Relaxed structures from a DFT study of interstitial Pt in Y2O3 (Ia-3)

They can include metastable forms and reference structures, such as a clean host or a free molecule. Learned potentials proposed many of the starting structures, and made any amorphous part.

A periodic cell (O96PtY64, charge +3, atomic moments summing to 1 μB), relaxed in r2SCAN:
161
Lattice="-10.6087 -10.6087 0 -10.6087 0 -10.6087 0 -10.6087 -10.6087" pbc="T T T"
O -12.263 -12.06 -19.952
O -14.855 -14.44 -19.882
O -17.293 -16.949 -19.741
Y -13.613 -16.141 -18.609
Pt -13.261 -13.261 -18.565
Y -12.909 -10.381 -18.521
Y -16.119 -13.303 -18.286
Y -10.576 -7.923 -18.199
O -14.437 -11.857 -17.562
O -17.289 -14.912 -17.391
O -9.229 -9.573 -17.389
O -16.96 -19.719 -17.295
O -14.875 -17.41 -17.297
O -14.259 -14.463 -17.178
O -11.667 -12.083 -17.248
O -19.716 -17.291 -16.948
O -12.066 -9.188 -16.904
Y -13.248 -18.248 -15.898
Y -15.931 -15.951 -15.887
Y -18.583 -13.614 -15.893
Y -10.568 -10.567 -15.855
Y -7.943 -8.297 -15.91
Y -13.208 -12.907 -15.716
O -14.421 -19.83 -14.868
O -17.377 -17.271 -14.894
O -9.104 -11.977 -14.855
O -14.424 -9.254 -14.912
O -12.107 -14.548 -14.849
O -16.926 -14.423 -14.551
O -11.653 -17.413 -14.542
O -14.878 -12.097 -14.548
O -9.558 -9.096 -14.52
O -11.644 -6.79 -14.516
O -14.527 -16.944 -14.437
O -19.827 -14.869 -14.415
O -9.236 -14.877 -14.42
O -11.967 -11.65 -14.377
O -6.678 -9.547 -14.416
Y -15.91 -18.564 -13.598
Y -10.572 -13.272 -13.57
Y -18.211 -15.906 -13.258
Y -2.998 -10.598 -13.286
Y -12.909 -5.328 -13.282
Y -12.915 -15.925 -13.236
Y -13.613 -10.586 -13.239
Y -8.288 -10.589 -13.244
Y -5.341 -13.25 -12.952
Y -10.612 -18.566 -12.923
Y -15.916 -13.263 -12.904
Y -10.606 -7.946 -12.898
O -11.995 -20.187 -12.084
O -9.235 -16.975 -12.105
O -14.537 -14.868 -12.108
O -17.304 -11.653 -12.106
O -6.677 -11.646 -12.102
O -11.988 -9.551 -12.113
O -9.241 -6.301 -12.074
O -11.644 -14.429 -11.982
O -20.205 -12.1 -11.97
O -9.562 -12.089 -11.987
O -14.878 -9.123 -12.005
O -4.261 -9.109 -11.979
O -6.358 -6.792 -11.994
O -11.644 -3.816 -11.974
O -12.101 -17.301 -11.653
O -17.413 -14.528 -11.659
O -6.809 -14.545 -11.666
O -14.424 -11.985 -11.665
O -3.806 -11.974 -11.673
O -9.119 -9.212 -11.646
O -12.098 -6.66 -11.609
Y -13.314 -3.007 -10.805
Y -7.97 -18.225 -10.612
Y -15.909 -15.905 -10.605
Y -10.611 -15.913 -10.604
Y -13.256 -13.601 -10.606
Y -18.548 -12.908 -10.629
Y -7.983 -12.923 -10.629
Y -15.915 -10.618 -10.61
Y -10.613 -10.608 -10.604
Y -5.313 -10.592 -10.616
Y -13.262 -8.331 -10.623
Y -2.665 -8.275 -10.623
Y -7.952 -7.606 -10.606
Y -10.569 -5.313 -10.626
O -9.11 -14.539 -9.563
O -12.104 -11.985 -9.567
O -17.414 -9.231 -9.573
O -6.798 -9.227 -9.566
O -14.456 -6.725 -9.618
O -3.819 -6.675 -9.569
O -9.128 -3.913 -9.543
O -6.375 -12.105 -9.256
O -9.563 -17.412 -9.226
O -14.868 -14.414 -9.234
O -16.971 -12.103 -9.234
O -11.658 -9.113 -9.232
O -1.039 -9.113 -9.225
O -9.579 -6.776 -9.227
O -11.984 -14.869 -9.116
O -9.235 -11.651 -9.124
O -14.543 -9.574 -9.123
O -3.933 -9.539 -9.089
O -6.69 -6.341 -9.117
O -9.233 -1.002 -9.131
O -12.085 -4.056 -8.959
Y -10.611 -13.259 -8.298
Y -15.946 -7.991 -8.322
Y -5.316 -7.928 -8.296
Y -10.403 -2.61 -8.236
Y -8.317 -15.925 -7.964
Y -12.922 -10.617 -7.955
Y -7.635 -10.591 -7.975
Y -2.991 -5.297 -7.958
Y -18.205 -10.598 -7.948
Y -8.278 -5.322 -7.938
Y -10.597 -7.985 -7.617
Y -5.303 -2.654 -7.614
O -14.539 -11.653 -6.797
O -9.223 -9.572 -6.795
O -11.98 -6.374 -6.824
O -1.37 -6.34 -6.79
O -6.678 -4.263 -6.789
O -9.551 -14.419 -6.678
O -11.654 -12.108 -6.679
O -6.334 -9.137 -6.686
O -4.255 -6.8 -6.68
O -9.538 -3.809 -6.657
O -6.785 -12.001 -6.37
O -12.095 -9.238 -6.344
O -9.115 -6.687 -6.346
O -3.81 -3.929 -6.346
O -6.803 -1.374 -6.349
Y -10.607 -15.904 -5.303
Y -13.266 -12.921 -5.306
Y -15.911 -10.609 -5.309
Y -10.613 -10.618 -5.308
Y -5.344 -10.6 -5.286
Y -7.961 -8.308 -5.306
Y -2.651 -7.583 -5.289
Y -10.6 -5.322 -5.296
Y -5.301 -5.305 -5.309
Y -7.93 -2.99 -5.284
O -9.109 -11.994 -4.254
O -6.794 -6.702 -4.267
O -1.489 -3.928 -4.248
O -9.555 -9.121 -3.919
O -6.351 -3.824 -3.926
O -4.269 -1.485 -3.93
O -11.985 -11.654 -3.805
O -6.673 -9.612 -3.839
O -3.925 -6.363 -3.8
Y -10.607 -13.26 -3.008
Y -5.308 -7.968 -3.015
Y -8.311 -10.616 -2.655
Y -7.626 -5.325 -2.668
O -3.947 -4.264 -1.536
O -6.356 -6.818 -1.393
O -9.145 -9.251 -1.019
Y -5.346 -5.346 -0.058
Y -10.591 -10.572 -0.026

A periodic cell (O48PtY32, charge +1, atomic moments summing to 1 μB), relaxed in r2SCAN:
81
Lattice="0 0 -10.6087 0 10.6087 0 10.6087 0 0" pbc="T T T"
Y 7.966 2.32 -10.584
Y 7.952 7.648 -10.602
O 3.833 1.387 -9.577
O 6.746 3.926 -9.609
O 1.53 6.71 -9.575
O 9.142 9.243 -9.569
O 1.127 3.759 -9.276
O 9.589 1.454 -9.247
O 6.314 6.835 -9.249
O 4.293 9.143 -9.219
O 6.704 1.049 -9.105
O 3.95 4.275 -9.126
O 9.201 6.368 -9.078
O 1.42 9.623 -9.127
Y 5.301 2.642 -8.314
Y 0.039 8.081 -8.337
Y 3.041 0.015 -7.952
Y 2.378 5.319 -7.989
Y 7.419 5.317 -7.99
Y 8.312 0.005 -7.937
Y 0.066 2.55 -7.689
Y 5.314 7.992 -7.591
O 8.972 3.918 -7.265
Pt 10.218 5.495 -7.287
O 1.428 1.028 -6.775
O 3.927 6.377 -6.786
O 6.724 9.556 -6.782
O 4.286 1.495 -6.681
O 6.264 3.834 -6.673
O 1.075 6.846 -6.664
O 9.609 9.139 -6.683
O 9.146 1.362 -6.331
O 1.442 3.961 -6.291
O 6.781 6.693 -6.323
O 3.843 9.251 -6.331
Y 7.932 2.988 -5.352
Y 0.019 0.018 -5.285
Y 5.351 0.003 -5.303
Y 2.687 2.3 -5.289
Y 5.296 5.332 -5.281
Y 2.695 7.673 -5.275
Y 8.029 8.254 -5.313
Y 0.236 5.228 -4.77
O 6.819 1.405 -4.282
O 3.789 3.957 -4.25
O 1.516 9.272 -4.239
O 9.21 6.648 -4.15
O 1.07 1.527 -3.915
O 9.527 3.751 -3.912
O 4.291 6.839 -3.917
O 6.405 9.118 -3.937
O 3.96 1.06 -3.82
O 6.687 4.275 -3.817
O 9.251 9.572 -3.804
O 1.496 6.504 -3.638
Y 5.331 2.662 -2.997
Y 0.01 8.037 -2.914
Y 7.632 0.021 -2.665
Y 2.351 0.026 -2.649
Y 3.08 5.343 -2.595
Y 8.271 5.294 -2.596
Y 0.003 2.617 -2.277
Y 5.339 8 -2.317
O 1.379 4.29 -1.554
O 9.24 1.041 -1.483
O 6.696 6.377 -1.491
O 3.965 9.594 -1.496
O 6.371 1.511 -1.383
O 4.293 3.831 -1.386
O 1.087 9.154 -1.354
O 9.579 6.809 -1.315
O 1.507 1.393 -1.049
O 9.144 3.933 -1.014
O 3.857 6.723 -1.029
O 6.836 9.251 -1.045
Y 0.021 0.017 -0.013
Y 5.336 0.016 -0.003
Y 2.695 2.984 -0.029
Y 0.049 5.3 0.001
Y 5.309 5.321 -0.017
Y 2.698 8.334 0.001

A periodic cell (O48PtY32, charge +4), relaxed in HSE06:
81
Lattice="0 0 -10.6087 0 10.6087 0 10.6087 0 0" pbc="T T T"
Y 2.647 3.002 -10.6
O 3.803 1.394 -9.562
O 6.758 3.945 -9.604
O 1.481 6.683 -9.542
O 8.888 9.152 -9.321
O 9.539 1.494 -9.226
O 1.038 3.816 -9.219
O 4.196 9.11 -9.246
O 6.649 1.102 -9.099
O 3.921 4.299 -9.136
O 6.575 7.019 -9.14
O 1.353 9.616 -9.136
O 9.138 6.588 -8.89
Y 5.244 2.668 -8.304
Y 0.226 7.974 -8.256
Y 2.98 0.046 -7.961
Y 7.638 5.073 -7.963
Y 8.253 0.238 -7.934
Y 2.304 5.266 -7.936
Pt 7.946 7.961 -7.948
Y 0.04 2.644 -7.593
Y 5.059 7.946 -7.641
O 6.754 9.332 -7.008
O 1.362 1.013 -6.761
O 9.243 4.21 -6.798
O 3.93 6.304 -6.761
O 9.318 8.902 -6.757
O 4.246 1.496 -6.678
O 6.353 3.818 -6.671
O 1.089 6.81 -6.651
O 7.006 6.769 -6.577
O 3.803 9.237 -6.356
O 9.134 1.367 -6.293
O 1.481 3.919 -6.335
Y 5.22 0.039 -5.252
Y 2.637 2.311 -5.298
Y 7.959 2.993 -5.255
Y 5.249 5.234 -5.261
Y 10.607 5.3 -5.287
Y 0.024 0.048 -5.222
Y 2.655 7.604 -5.245
Y 7.932 8.268 -5.061
O 6.759 1.377 -4.288
O 3.818 3.924 -4.261
O 9.096 6.663 -4.197
O 1.482 9.231 -4.249
O 1.025 1.48 -3.913
O 9.56 3.816 -3.907
O 4.286 6.773 -3.923
O 6.291 9.149 -3.933
O 3.91 1.039 -3.82
O 6.676 4.261 -3.804
O 1.379 6.347 -3.804
O 9.223 9.553 -3.805
Y 5.296 2.651 -2.99
Y 0.032 7.947 -2.982
Y 7.59 0.055 -2.657
Y 2.296 0.002 -2.639
Y 2.988 5.31 -2.649
Y 8.302 5.257 -2.631
Y 10.597 2.661 -2.299
Y 5.253 7.973 -2.307
O 9.216 1.052 -1.484
O 1.373 4.273 -1.468
O 6.669 6.368 -1.483
O 3.905 9.574 -1.484
O 6.332 1.496 -1.381
O 4.259 3.832 -1.376
O 9.601 6.773 -1.355
O 0.998 9.147 -1.365
O 6.796 9.258 -1.091
O 1.466 1.388 -1.027
O 9.134 3.934 -1.001
O 3.802 6.69 -1.04
Y 7.96 7.653 -0.227
Y 5.26 5.264 -0.066
Y 5.285 0.012 -0.001
Y 0.034 0.077 -0.027
Y 7.932 2.319 -0.033
Y 0.063 5.273 -0.036
Y 2.63 8.316 -0.042

A periodic cell (O48PtY32, charge +3, net moment 1 μB), relaxed in HSE06:
81
Lattice="0 0 -10.6087 0 10.6087 0 10.6087 0 0" pbc="T T T"
Y 2.65 2.998 -10.605
O 3.811 1.381 -9.57
O 6.761 3.895 -9.608
O 1.479 6.691 -9.538
O 6.372 6.797 -9.267
O 4.209 9.111 -9.251
O 8.93 9.143 -9.329
O 9.561 1.49 -9.228
O 1.036 3.83 -9.225
O 6.674 1.071 -9.098
O 3.919 4.273 -9.139
O 1.365 9.599 -9.136
O 9.116 6.565 -8.936
Y 5.258 2.646 -8.316
Y 0.196 7.99 -8.238
Y 2.989 0.032 -7.966
Y 7.607 5.09 -7.99
Pt 7.956 7.955 -7.956
Y 8.305 0.212 -7.921
Y 2.314 5.27 -7.945
Y 5.108 7.921 -7.674
Y 0.046 2.656 -7.595
O 6.796 9.346 -6.975
O 1.385 1.029 -6.773
O 9.238 4.231 -6.814
O 3.939 6.311 -6.775
O 4.267 1.472 -6.687
O 6.351 3.811 -6.684
O 1.094 6.8 -6.661
O 6.982 6.768 -6.583
O 9.54 9.114 -6.645
O 3.825 9.22 -6.374
O 9.152 1.407 -6.303
O 1.492 3.921 -6.342
Y 0.028 0.028 -5.254
Y 5.254 0.013 -5.276
Y 2.654 2.304 -5.307
Y 7.968 2.999 -5.27
Y 0.004 5.303 -5.302
Y 5.272 5.251 -5.279
Y 2.661 7.607 -5.261
Y 8.007 8.307 -5.115
O 6.782 1.365 -4.296
O 3.839 3.922 -4.279
O 9.115 6.674 -4.218
O 1.503 9.229 -4.241
O 1.06 1.495 -3.908
O 9.569 3.819 -3.916
O 4.284 6.773 -3.94
O 6.338 9.129 -3.949
O 3.936 1.024 -3.835
O 6.687 4.258 -3.821
O 1.386 6.343 -3.812
O 9.246 9.557 -3.768
Y 5.307 2.645 -3
Y 0.042 7.946 -2.972
Y 7.603 0.037 -2.655
Y 2.994 5.297 -2.658
Y 2.31 0.005 -2.645
Y 8.31 5.265 -2.648
Y 10.605 2.657 -2.303
Y 5.261 7.965 -2.331
O 9.226 1.044 -1.482
O 1.367 4.278 -1.468
O 6.666 6.354 -1.535
O 3.918 9.567 -1.491
O 6.343 1.483 -1.387
O 4.243 3.806 -1.395
O 9.574 6.782 -1.354
O 1.02 9.138 -1.364
O 3.8 6.681 -1.062
O 6.797 9.236 -1.085
O 1.465 1.379 -1.024
O 9.13 3.937 -1.007
Y 7.906 7.604 -0.189
Y 0.032 0.051 -0.024
Y 7.944 2.303 -0.033
Y 0.05 5.289 -0.027
Y 5.275 5.274 -0.049
Y 2.642 8.304 -0.042
Y 5.3 10.608 -0.001

A periodic cell (O48PtY32, charge +2), relaxed in HSE06:
81
Lattice="0 0 -10.6087 0 10.6087 0 10.6087 0 0" pbc="T T T"
Y 2.622 2.987 -10.599
Y 5.306 10.599 -10.603
O 3.81 1.368 -9.573
O 6.743 3.85 -9.624
O 1.463 6.704 -9.527
O 6.151 6.649 -9.356
O 4.213 9.118 -9.256
O 8.956 9.14 -9.32
O 9.582 1.487 -9.219
O 1.013 3.848 -9.222
O 6.695 1.04 -9.087
O 3.889 4.23 -9.143
O 1.368 9.599 -9.13
O 9.075 6.545 -8.965
Y 5.263 2.624 -8.324
Y 0.155 8.03 -8.189
Y 2.994 0.019 -7.96
Y 7.549 5.117 -8.025
Y 2.309 5.283 -7.952
Pt 7.956 7.955 -7.956
Y 8.363 0.184 -7.886
Y 5.148 7.88 -7.723
Y 0.041 2.678 -7.588
O 6.837 9.365 -6.946
O 1.415 1.072 -6.769
O 9.217 4.261 -6.825
O 3.936 6.311 -6.782
O 4.29 1.454 -6.69
O 6.33 3.814 -6.692
O 1.091 6.793 -6.656
O 6.955 6.77 -6.591
O 9.762 9.262 -6.556
O 3.841 9.207 -6.385
O 9.169 1.452 -6.288
O 1.493 3.934 -6.339
Y 2.682 2.315 -5.313
Y 7.962 3.021 -5.286
Y 5.289 5.28 -5.29
Y 10.606 5.312 -5.309
Y 2.66 7.621 -5.272
Y 5.287 10.593 -5.299
Y 0.063 0.079 -5.219
Y 8.089 8.354 -5.17
O 6.802 1.359 -4.301
O 3.859 3.931 -4.302
O 9.124 6.692 -4.23
O 1.538 9.248 -4.203
O 4.27 6.778 -3.95
O 6.377 9.109 -3.958
O 1.128 1.563 -3.865
O 9.567 3.825 -3.915
O 3.965 1.006 -3.848
O 6.69 4.263 -3.824
O 1.376 6.35 -3.814
O 9.268 9.576 -3.736
Y 5.312 2.633 -3.018
Y 0.044 7.957 -2.957
Y 7.601 0.018 -2.65
Y 2.972 5.28 -2.676
Y 8.311 5.284 -2.653
Y 2.332 0.023 -2.627
Y 10.6 2.669 -2.286
Y 5.26 7.954 -2.345
O 6.644 6.334 -1.567
O 9.223 1.04 -1.479
O 1.338 4.295 -1.456
O 3.927 9.561 -1.489
O 6.346 1.478 -1.389
O 4.176 3.739 -1.438
O 1.034 9.133 -1.353
O 9.535 6.802 -1.345
O 3.765 6.663 -1.1
O 6.788 9.219 -1.073
O 1.444 1.371 -1.001
O 9.11 3.943 -1.002
Y 5.24 5.223 -0.084
Y 7.823 7.558 -0.133
Y 0.015 0.023 -0.013
Y 7.95 2.281 -0.017
Y 0.016 5.318 -0.004
Y 2.643 8.29 -0.031

A periodic cell (O48PtY32, charge +1, net moment 1 μB), relaxed in HSE06:
81
Lattice="0 0 -10.6087 0 10.6087 0 10.6087 0 0" pbc="T T T"
Y 7.952 2.262 -10.592
Y 2.65 2.956 -10.585
Y 0.013 5.283 -10.592
Y 5.286 5.285 -10.591
Y 7.937 7.601 -10.603
Y 2.662 8.283 -10.59
Y 0.002 10.577 -10.594
Y 5.302 10.564 -10.605
O 6.776 3.878 -9.574
O 1.48 6.673 -9.565
O 9.108 9.209 -9.557
O 3.822 1.348 -9.545
O 9.575 1.469 -9.219
O 1.052 3.8 -9.213
O 9.245 6.325 -9.158
O 6.331 6.765 -9.248
O 4.279 9.097 -9.204
O 6.683 1.022 -9.117
O 3.914 4.233 -9.086
O 1.384 9.541 -9.103
Y 5.289 2.619 -8.31
Y 10.585 7.947 -8.29
Y 7.686 5.249 -8.058
Y 8.316 0.004 -7.965
Y 2.275 5.301 -7.993
Y 2.997 10.582 -7.947
Y 0.025 2.612 -7.622
Y 5.352 7.98 -7.621
O 1.386 1.017 -6.774
O 9.27 4.179 -6.843
O 3.911 6.381 -6.847
O 6.675 9.647 -6.772
O 4.249 1.51 -6.654
O 1.017 6.767 -6.676
O 7.252 6.931 -6.674
O 9.608 9.173 -6.685
O 6.293 3.871 -6.641
O 9.129 1.357 -6.335
O 1.55 3.925 -6.32
O 3.819 9.223 -6.336
Y 4.775 5.075 -5.374
Y 5.282 0.006 -5.278
Y 2.596 2.223 -5.266
Y 7.991 2.924 -5.288
Y 0.001 5.256 -5.306
Y 2.594 7.642 -5.312
Y 7.992 8.489 -5.3
Y 0.017 10.605 -5.288
Pt 7.292 5.686 -5.117
O 6.784 1.377 -4.23
O 9.065 6.7 -4.239
O 1.486 9.215 -4.23
O 3.654 3.811 -4.116
O 4.154 6.705 -3.961
O 1.031 1.446 -3.888
O 9.572 3.775 -3.896
O 6.329 9.132 -3.916
O 3.916 1.014 -3.775
O 6.676 4.23 -3.767
O 1.317 6.336 -3.803
O 9.243 9.593 -3.783
Y 10.597 7.957 -2.967
Y 5.277 2.608 -2.938
Y 2.919 5.291 -2.576
Y 2.312 10.575 -2.61
Y 7.589 10.598 -2.616
Y 8.339 5.262 -2.521
Y 0.001 2.606 -2.272
Y 5.313 7.89 -2.345
O 9.218 1.014 -1.464
O 1.358 4.219 -1.454
O 6.685 6.308 -1.468
O 3.931 9.51 -1.485
O 6.333 1.46 -1.36
O 9.565 6.767 -1.367
O 1.043 9.079 -1.363
O 4.238 3.791 -1.342
O 6.78 9.191 -1.052
O 1.493 1.341 -1.016
O 9.131 3.882 -0.987
O 3.805 6.662 -1.042

A periodic cell (O48PtY32), relaxed in HSE06:
81
Lattice="0 0 -10.6087 0 10.6087 0 10.6087 0 0" pbc="T T T"
Y 2.623 2.967 -10.587
O 3.907 1.4 -9.612
O 6.779 3.931 -9.57
O 1.48 6.623 -9.587
O 9.024 9.211 -9.579
O 1.221 9.305 -9.378
O 9.473 1.546 -9.263
O 4.298 9.079 -9.265
O 1.024 3.816 -9.224
O 6.331 6.773 -9.232
O 6.652 1.032 -9.123
O 3.912 4.257 -9.118
O 9.19 6.302 -9.142
Y 5.333 2.699 -8.322
Y 10.524 7.87 -8.295
Pt 0.93 0.001 -7.956
Y 3.448 -0.001 -7.958
Y 8.286 0 -7.957
Y 2.294 5.305 -7.958
Y 7.58 5.305 -7.958
Y 10.523 2.74 -7.62
Y 5.332 7.91 -7.593
O 9.189 4.308 -6.772
O 3.912 6.352 -6.797
O 6.651 9.577 -6.793
O 4.296 1.53 -6.651
O 6.33 3.837 -6.683
O 1.024 6.794 -6.691
O 9.473 9.063 -6.652
O 1.218 1.306 -6.536
O 9.023 1.398 -6.336
O 1.48 3.988 -6.328
O 6.778 6.679 -6.345
O 3.907 9.209 -6.303
Y 7.928 3.022 -5.291
Y 5.276 5.314 -5.296
Y 10.599 5.319 -5.294
Y 2.623 7.642 -5.328
Y 7.927 8.288 -5.292
Y 5.333 0.008 -5.239
Y 10.518 0.022 -5.226
Y 2.629 2.355 -5.241
O 9.091 6.68 -4.255
O 1.455 9.249 -4.283
O 6.788 1.398 -4.231
O 3.806 3.947 -4.238
O 1.032 1.496 -3.851
O 9.551 3.817 -3.921
O 4.232 6.805 -3.936
O 6.331 9.123 -3.914
O 3.915 1.067 -3.797
O 6.658 4.274 -3.807
O 1.37 6.361 -3.817
O 9.189 9.55 -3.78
Y 5.289 2.668 -2.984
Y 10.59 7.948 -3.014
Y 2.284 0 -2.653
Y 7.589 0 -2.653
Y 2.974 5.304 -2.653
Y 8.288 5.305 -2.653
Y 10.59 2.662 -2.292
Y 5.29 7.941 -2.323
O 9.189 1.059 -1.526
O 1.37 4.248 -1.489
O 6.658 6.336 -1.499
O 1.033 9.113 -1.455
O 3.916 9.542 -1.509
O 6.331 1.487 -1.393
O 4.232 3.804 -1.37
O 9.551 6.792 -1.385
O 9.091 3.93 -1.052
O 3.806 6.662 -1.068
O 6.788 9.211 -1.075
O 1.455 1.36 -1.023
Y 2.629 8.254 -0.066
Y 5.333 10.602 -0.067
Y 10.518 10.587 -0.08
Y 7.927 2.321 -0.014
Y 5.276 5.295 -0.01
Y 10.599 5.29 -0.012
Y 7.929 7.588 -0.015

A periodic cell (O48PtY32, charge -1, net moment 1 μB), relaxed in HSE06:
81
Lattice="0 0 -10.6087 0 10.6087 0 10.6087 0 0" pbc="T T T"
Y 10.595 0.012 -10.594
Y 5.192 10.596 -10.6
O 3.762 1.388 -9.586
O 6.808 3.93 -9.565
O 9.072 9.259 -9.556
O 1.486 6.727 -9.404
O 9.506 1.533 -9.284
O 1.051 3.858 -9.309
O 4.223 9.123 -9.25
O 9.223 6.383 -9.167
O 6.349 6.805 -9.235
O 6.637 1.057 -9.144
O 3.919 4.26 -9.145
O 1.317 9.578 -9.134
Y 5.277 2.676 -8.331
Y 10.575 7.951 -8.306
Y 8.251 0.026 -7.992
Y 2.301 5.316 -7.985
Y 7.608 5.336 -8.003
Y 2.968 10.594 -8.032
Y 10.576 2.727 -7.717
Y 5.272 7.975 -7.662
O 1.377 1.117 -6.922
O 9.184 4.264 -6.861
O 3.922 6.371 -6.825
O 6.651 9.576 -6.824
O 4.241 1.498 -6.738
O 6.314 3.851 -6.715
O 0.997 6.819 -6.708
O 9.52 9.152 -6.647
O 9.114 1.412 -6.427
O 1.441 3.939 -6.429
O 6.806 6.725 -6.358
O 3.773 9.25 -6.396
Y 0.09 0.082 -5.507
Y 5.237 0.025 -5.369
Y 2.657 2.385 -5.371
Y 10.567 5.32 -5.386
Y 2.62 7.598 -5.36
Y 7.92 3.005 -5.345
Y 5.27 5.342 -5.311
Y 7.925 8.289 -5.331
O 6.664 1.453 -4.323
O 3.796 3.967 -4.33
O 9.143 6.746 -4.262
O 1.451 9.207 -4.302
O 1.434 6.204 -4.056
O 1.092 1.561 -4.047
O 9.513 3.833 -3.995
O 6.358 9.152 -3.964
O 3.897 1.077 -3.861
O 6.647 4.295 -3.857
O 4.235 6.845 -3.933
Y 5.199 2.756 -3.054
Pt 9.753 10.231 -2.975
Y 0.237 7.657 -2.835
Y 2.259 0.032 -2.699
Y 8.268 5.314 -2.678
Y 7.228 0.111 -2.627
Y 2.89 5.429 -2.552
Y 10.571 2.651 -2.397
Y 5.286 7.945 -2.302
O 1.367 4.067 -1.594
O 3.875 9.583 -1.561
O 9.097 1.031 -1.528
O 6.68 6.345 -1.522
O 6.208 1.589 -1.362
O 4.213 3.875 -1.401
O 1.486 6.682 -1.426
O 9.402 6.778 -1.406
O 0.992 9.274 -1.402
O 1.429 1.376 -1.074
O 9.107 3.913 -1.12
O 4.022 6.744 -0.966
O 6.68 9.258 -1.02
Y 0.141 5.437 -0.17
Y 2.613 2.99 -0.056
Y 2.524 8.178 -0.144
Y 7.915 2.358 -0.025
Y 5.321 5.308 -0.023
Y 7.933 7.638 -0.034

A periodic cell (O48PtY32, charge -2), relaxed in HSE06:
81
Lattice="0 0 -10.6087 0 10.6087 0 10.6087 0 0" pbc="T T T"
Y 5.189 10.607 -10.589
O 3.755 1.394 -9.579
O 9.059 9.255 -9.572
O 6.79 3.959 -9.537
O 1.494 6.724 -9.415
O 9.509 1.527 -9.254
O 1.048 3.857 -9.312
O 9.225 6.381 -9.178
O 6.356 6.817 -9.232
O 4.233 9.126 -9.245
O 1.311 9.584 -9.157
O 6.633 1.066 -9.121
O 3.912 4.259 -9.148
Y 5.274 2.682 -8.32
Y 10.579 7.955 -8.327
Y 8.265 0.024 -7.982
Y 2.301 5.316 -7.992
Y 7.613 5.354 -7.985
Y 2.965 10.588 -8.035
Y 10.587 2.704 -7.707
Y 5.303 7.988 -7.643
O 1.396 1.115 -6.923
O 9.191 4.252 -6.865
O 3.945 6.362 -6.839
O 6.671 9.595 -6.793
O 4.241 1.502 -6.73
O 6.321 3.85 -6.704
O 1.002 6.816 -6.72
O 9.537 9.14 -6.7
O 9.132 1.401 -6.415
O 1.454 3.934 -6.433
O 3.798 9.244 -6.411
O 6.817 6.738 -6.342
Y 0.115 0.021 -5.497
Y 2.652 2.376 -5.359
Y 10.571 5.306 -5.389
Y 2.648 7.582 -5.369
Y 5.242 0.024 -5.348
Y 7.929 2.986 -5.342
Y 5.293 5.35 -5.307
Y 7.987 8.352 -5.259
O 6.658 1.467 -4.303
O 3.8 3.969 -4.332
O 9.144 6.686 -4.288
O 1.589 9.201 -4.324
O 1.445 6.194 -4.073
O 1.083 1.547 -4.041
O 9.51 3.81 -3.993
O 4.246 6.834 -3.926
O 6.306 9.174 -3.94
O 3.893 1.091 -3.849
O 6.651 4.293 -3.85
Pt 9.589 10.034 -3.206
Y 5.195 2.761 -3.045
Y 0.238 7.67 -2.88
Y 2.243 0.022 -2.708
Y 8.273 5.316 -2.684
Y 7.242 0.141 -2.583
Y 2.884 5.429 -2.551
Y 10.531 2.611 -2.383
Y 5.281 7.963 -2.297
O 1.353 4.056 -1.602
O 6.676 6.349 -1.525
O 3.868 9.595 -1.546
O 9.06 1.124 -1.436
O 4.201 3.889 -1.396
O 1.486 6.686 -1.439
O 9.407 6.792 -1.424
O 0.981 9.275 -1.42
O 6.182 1.622 -1.328
O 1.413 1.371 -1.073
O 9.104 3.954 -1.105
O 4.018 6.753 -0.961
O 6.671 9.264 -0.999
Y 0.141 5.441 -0.191
Y 2.509 8.192 -0.155
Y 2.599 2.985 -0.063
Y 10.535 0.013 -0.047
Y 7.923 2.378 0
Y 5.316 5.319 -0.014
Y 7.936 7.636 -0.047

A periodic cell (O48PtY32, charge -3, net moment 1 μB), relaxed in HSE06:
81
Lattice="0 0 -10.6087 0 10.6087 0 10.6087 0 0" pbc="T T T"
Y 5.18 0.003 -10.583
Y 7.928 2.374 -10.6
O 3.741 1.399 -9.576
O 6.793 3.966 -9.531
O 9.052 9.239 -9.546
O 1.494 6.72 -9.408
O 9.518 1.513 -9.263
O 1.058 3.853 -9.317
O 3.916 4.262 -9.151
O 9.228 6.378 -9.18
O 6.362 6.828 -9.24
O 4.225 9.128 -9.238
O 1.302 9.572 -9.158
O 6.629 1.07 -9.111
Y 5.275 2.687 -8.318
Y 10.575 7.955 -8.32
Y 8.273 0.022 -7.977
Y 2.308 5.319 -7.993
Y 7.619 5.365 -7.983
Y 2.946 10.59 -8.037
Y 10.589 2.698 -7.718
Y 5.314 7.995 -7.642
O 1.406 1.147 -6.93
O 9.195 4.258 -6.867
O 3.952 6.364 -6.838
O 6.672 9.601 -6.79
O 4.248 1.5 -6.741
O 6.325 3.848 -6.701
O 1.01 6.819 -6.718
O 9.543 9.145 -6.682
O 9.136 1.417 -6.46
O 1.459 3.951 -6.44
O 3.793 9.245 -6.417
O 6.822 6.746 -6.337
Y 0.117 0.035 -5.465
Y 5.24 0.03 -5.35
Y 2.666 2.395 -5.375
Y 10.574 5.311 -5.385
Y 2.644 7.587 -5.362
Y 7.949 2.954 -5.328
Y 5.309 5.355 -5.304
Y 8.001 8.375 -5.215
O 6.622 1.48 -4.317
O 3.811 3.982 -4.334
O 9.144 6.678 -4.298
O 1.588 9.214 -4.331
O 1.16 1.587 -4.052
O 1.44 6.208 -4.068
O 9.519 3.822 -4.001
O 4.244 6.834 -3.925
O 6.268 9.185 -3.937
O 3.906 1.093 -3.849
O 6.656 4.289 -3.848
Pt 9.52 10.044 -3.203
Y 5.196 2.761 -3.049
Y 0.215 7.695 -2.842
Y 2.25 0.028 -2.714
Y 8.284 5.304 -2.689
Y 7.226 0.134 -2.578
Y 2.87 5.427 -2.551
Y 10.499 2.553 -2.419
Y 5.278 7.967 -2.292
O 1.343 4.035 -1.623
O 6.681 6.347 -1.535
O 3.879 9.605 -1.547
O 9.043 1.126 -1.398
O 4.194 3.891 -1.396
O 1.489 6.674 -1.424
O 9.426 6.72 -1.415
O 1.06 9.261 -1.416
O 6.171 1.633 -1.317
O 1.396 1.358 -1.081
O 9.095 3.931 -1.113
O 4.023 6.75 -0.958
O 6.619 9.257 -0.96
Y 0.146 5.417 -0.195
Y 2.583 2.974 -0.079
Y 7.96 7.658 -0.097
Y 2.519 8.188 -0.145
Y 10.491 10.568 -0.108
Y 5.325 5.322 -0.016
